Relaxed structures: Pt3Sn

In Pt3Sn, one Sn atom in 8 was replaced by Si, Cr or Ru. All runs used one cell of 32 atoms, in which the atoms and the lattice relaxed.

Si substituting for Sn in Pt3Sn (Pm-3m), 1 in 8, relaxed in r2SCAN:
{"group": "Pm-3m", "cell": {"a": 8.017}, "sites": [["Pt", "12i", 0, 0.245, 0.245], ["Pt", "12j", 0.2487, 0.2487, 0.5], ["Si", "1a", 0, 0, 0], ["Sn", "1b", 0.5, 0.5, 0.5], ["Sn", "3c", 0, 0.5, 0.5], ["Sn", "3d", 0, 0, 0.5]]}

Si substituting for Sn in Pt3Sn (Pm-3m), 1 in 8, relaxed in PBEsol:
{"group": "Pm-3m", "cell": {"a": 7.98}, "sites": [["Pt", "12i", 0, 0.245, 0.245], ["Pt", "12j", 0.2487, 0.2487, 0.5], ["Si", "1a", 0, 0, 0], ["Sn", "1b", 0.5, 0.5, 0.5], ["Sn", "3c", 0, 0.5, 0.5], ["Sn", "3d", 0, 0, 0.5]]}

Si substituting for Sn in Pt3Sn (Pm-3m), 1 in 8, relaxed in HSE06:
{"group": "Pm-3m", "cell": {"a": 7.995}, "sites": [["Pt", "12i", 0, 0.2452, 0.2452], ["Pt", "12j", 0.2487, 0.2487, 0.5], ["Si", "1a", 0, 0, 0], ["Sn", "1b", 0.5, 0.5, 0.5], ["Sn", "3c", 0, 0.5, 0.5], ["Sn", "3d", 0, 0, 0.5]]}

Si substituting for Sn in Pt3Sn (Pm-3m), 1 in 8, relaxed in HISS:
{"group": "Pm-3m", "cell": {"a": 7.965}, "sites": [["Pt", "12i", 0, 0.2453, 0.2453], ["Pt", "12j", 0.2488, 0.2488, 0.5], ["Si", "1a", 0, 0, 0], ["Sn", "1b", 0.5, 0.5, 0.5], ["Sn", "3c", 0, 0.5, 0.5], ["Sn", "3d", 0, 0, 0.5]]}

Cr substituting for Sn in Pt3Sn (Pm-3m), 1 in 8, spin-polarized, relaxed in r2SCAN:
{"group": "Pm-3m", "cell": {"a": 8.022}, "sites": [["Cr", "1a", 0, 0, 0], ["Pt", "12i", 0, 0.2466, 0.2466], ["Pt", "12j", 0.2493, 0.2493, 0.5], ["Sn", "1b", 0.5, 0.5, 0.5], ["Sn", "3c", 0, 0.5, 0.5], ["Sn", "3d", 0, 0, 0.5]]}

Cr substituting for Sn in Pt3Sn (Pm-3m), 1 in 8, spin-polarized, relaxed in PBEsol:
{"group": "Pm-3m", "cell": {"a": 7.981}, "sites": [["Cr", "1a", 0, 0, 0], ["Pt", "12i", 0, 0.2455, 0.2455], ["Pt", "12j", 0.249, 0.249, 0.5], ["Sn", "1b", 0.5, 0.5, 0.5], ["Sn", "3c", 0, 0.5, 0.5], ["Sn", "3d", 0, 0, 0.5]]}

Cr substituting for Sn in Pt3Sn (Pm-3m), 1 in 8, spin-polarized, relaxed in HSE06:
{"group": "Pm-3m", "cell": {"a": 8.002}, "sites": [["Cr", "1a", 0, 0, 0], ["Pt", "12i", 0, 0.2475, 0.2475], ["Pt", "12j", 0.2495, 0.2495, 0.5], ["Sn", "1b", 0.5, 0.5, 0.5], ["Sn", "3c", 0, 0.5, 0.5], ["Sn", "3d", 0, 0, 0.5]]}

Cr substituting for Sn in Pt3Sn (Pm-3m), 1 in 8, spin-polarized, relaxed in HISS (doubtful):
{"group": "Pm-3m", "cell": {"a": 7.975}, "sites": [["Cr", "1a", 0, 0, 0], ["Pt", "12i", 0, 0.2484, 0.2484], ["Pt", "12j", 0.2496, 0.2496, 0.5], ["Sn", "1b", 0.5, 0.5, 0.5], ["Sn", "3c", 0, 0.5, 0.5], ["Sn", "3d", 0, 0, 0.5]]}

Ru substituting for Sn in Pt3Sn (Pm-3m), 1 in 8, spin-polarized, relaxed in r2SCAN:
{"group": "Pm-3m", "cell": {"a": 8.032}, "sites": [["Pt", "12i", 0, 0.2469, 0.2469], ["Pt", "12j", 0.2495, 0.2495, 0.5], ["Ru", "1a", 0, 0, 0], ["Sn", "1b", 0.5, 0.5, 0.5], ["Sn", "3c", 0, 0.5, 0.5], ["Sn", "3d", 0, 0, 0.5]]}

Ru substituting for Sn in Pt3Sn (Pm-3m), 1 in 8, spin-polarized, relaxed in PBEsol:
{"group": "Pm-3m", "cell": {"a": 7.99}, "sites": [["Pt", "12i", 0, 0.2463, 0.2463], ["Pt", "12j", 0.2492, 0.2492, 0.5], ["Ru", "1a", 0, 0, 0], ["Sn", "1b", 0.5, 0.5, 0.5], ["Sn", "3c", 0, 0.5, 0.5], ["Sn", "3d", 0, 0, 0.5]]}

Ru substituting for Sn in Pt3Sn (Pm-3m), 1 in 8, spin-polarized, relaxed in HSE06:
{"group": "Pm-3m", "cell": {"a": 8.012}, "sites": [["Pt", "12i", 0, 0.2474, 0.2474], ["Pt", "12j", 0.2496, 0.2496, 0.5], ["Ru", "1a", 0, 0, 0], ["Sn", "1b", 0.5, 0.5, 0.5], ["Sn", "3c", 0, 0.5, 0.5], ["Sn", "3d", 0, 0, 0.5]]}

Ru substituting for Sn in Pt3Sn (Pm-3m), 1 in 8, spin-polarized, relaxed in HISS (doubtful):
{"group": "Pm-3m", "cell": {"a": 7.985}, "sites": [["Pt", "12i", 0, 0.2478, 0.2478], ["Pt", "12j", 0.2497, 0.2497, 0.5], ["Ru", "1a", 0, 0, 0], ["Sn", "1b", 0.5, 0.5, 0.5], ["Sn", "3c", 0, 0.5, 0.5], ["Sn", "3d", 0, 0, 0.5]]}
